NbB4 (Immm)

This crystal was modelled from CrB4 (Immm) by replacing Cr by Nb.

How was it computed?
We optimised the atoms and lattice with plane-wave r2SCAN in our DFT code, keeping the symmetry. For comparison we relaxed it with the hybrid HSE06 (our DFT code), PBEsol (our DFT code) and the machine-learned potential PET-OMat-S.

Computing times, on virtual CPUs of a shared AMD EPYC server
Method | k-points | One run
r2SCAN (our DFT code) | 14×14×14 | 43 s on 1 CPU
r2SCAN (VASP) | 14×14×14 | not given
PBEsol (our DFT code) | 14×14×14 | 31 s on 1 CPU
r2SCAN+SOC (VASP) | 14×14×14 | not given
SCAN (VASP) | 14×14×14 | not given
HSE06 (our DFT code) | 11×11×11 | 27 s on 4 CPUs
HISS (our DFT code) | 11×11×11 | 35 s on 4 CPUs
RPA@PBEsol (VASP) | n/a | not given
PET-OMat-S | n/a | under 1 s on 1 CPU
PBEsol+DMFT (w2dynamics) | 16×16×16 | not given
One run is the wall time to compute the 5-atom cell from scratch, at fixed geometry with those k-points, plus any analysis of its bands, orbitals and charges, which differs between methods. The RPA's time for a cell covers about twenty starts of its program, on the primitive cell and several k-meshes, which count as one run. DMFT's k-points and times are for primitive cells, which can have fewer atoms, and one run covers its bands and all the iterations of its loop.

HSE06 tends to make a metal's bands too wide and its moments too large, so a GGA is often nearer to measurement. The density of states is a broadened average over interpolated bands, and can be 20% or more from the value at the Fermi level itself.

Where are the atoms?
The crystal is orthorhombic (Immm). Its primitive cell in POSCAR format:
NbB4
1.0
-1.5129 2.5605 2.9412
1.5129 -2.5605 2.9412
1.5129 2.5605 -2.9412
B Nb
4 1
Direct
0.5309 0.3454 0.1855
0.4691 0.6546 0.8145
0.1599 0.3454 0.8145
0.8401 0.6546 0.1855
0 0 0

What does the calculation predict?
Property | r2SCAN | HSE06 | PBEsol | PET-OMat-S
Formation energy (eV/atom) | −0.094 | −0.104 | −0.123 | −0.036
Volume per atom (Å³) | 9.11 | 8.99 | 8.96 | 9.22
Bulk modulus (GPa) | n/a | 259 | 255 | 229
Density of states at E_F (states/eV per atom) | 0.29 | 0.24 | 0.28 | n/a
Shear modulus (GPa) | n/a | 211 | 203 | 175
Debye temperature from elasticity (K) | n/a | 1021 | 1003 | 935
Highest phonon at Γ (cm⁻¹) | n/a | 835 | 822 | 779

It has no band gap in r2SCAN, and the states at the Fermi level are mainly Nb d and B p. It has none in HSE06 or HISS either. Dynamical mean-field theory (PBEsol+DMFT in w2dynamics; U = 3 eV and J = 0.48 eV on Nb d) describes the paramagnet at 600 K. Such results depend on U and J. The paramagnet is a Fermi liquid. It has a mass enhancement of 1.1 and no large unscreened d moment.

What is known of its stability?
At 0 K, PBEsol finds no imaginary vibration at the zone centre. The RPA's numerical error is about 5 meV per atom in a crystal with a clear gap and 15 in one without (40 in a magnetic metal), or at times three times that, so it doesn't resolve smaller differences. In RPA@PBEsol (VASP), at the r2SCAN geometry and so with some strain energy, this crystal's formation energy from the elements is −0.093 eV/atom.